Trigonal Ru2RhNi2Ga5 from first principles

Ru2RhNi2Ga5 was derived from Ru2RhNi2Al5 (R-3m; itself made from RuAl by substitution) by replacing Al by Ga.

VASP relaxed the cell in r2SCAN, with PBE PAW potentials (Ni, Ga_d, Ru_pv, Rh_pv), a 450 eV cutoff, Gaussian smearing of 0.1 eV. A copy was also relaxed with the machine-learned potential SevenNet-l3i5.

Computing times, on virtual CPUs of a shared Intel Xeon server
Method | k-points | One run
r2SCAN (VASP) | 9×9×9 | 2.9 min on 16 CPUs
r2SCAN-L (VASP) | 9×9×9 | 4 min on 4 CPUs
SevenNet-l3i5 | n/a | under 1 s on 1 CPU
One run is the wall time to compute the 10-atom cell from scratch, at fixed geometry with those k-points, plus any analysis of its bands, orbitals and charges, which differs between methods.

The properties listed below are for a state with no moment on Ni. The density of states is a broadened average over interpolated bands, and can be 20% or more from the value at the Fermi level itself.

The crystal is trigonal (R-3m). Its primitive cell in JSON:
{"lattice_angstrom": [[2.0887, 3.6178, 0.0], [-2.0887, 3.6178, 0.0], [0.0, -2.4119, 8.5732]], "species": ["Ga", "Ga", "Ga", "Ga", "Ga", "Ni", "Ni", "Ru", "Ru", "Rh"], "fractional": [[0.2005, 0.2005, 0.6016], [0.7995, 0.7995, 0.3984], [0.3973, 0.3973, 0.1918], [0.0, 0.0, 0.0], [0.6027, 0.6027, 0.8082], [0.7012, 0.7012, 0.1037], [0.2988, 0.2988, 0.8963], [0.9035, 0.9035, 0.7104], [0.0965, 0.0965, 0.2896], [0.5, 0.5, 0.5]]}

Property | r2SCAN | SevenNet-l3i5
Formation energy (eV/atom) | −0.442 | −0.448
Volume per atom (Å³) | 12.96 | 13.38
Bulk modulus (GPa) | n/a | 174
Density of states at E_F (states/eV per atom) | 0.38 | n/a

It has no band gap in r2SCAN, and the states at the Fermi level are mainly Ni d and Ru d.

At 0 K, SevenNet-l3i5 finds no imaginary vibration in a supercell of 40 atoms.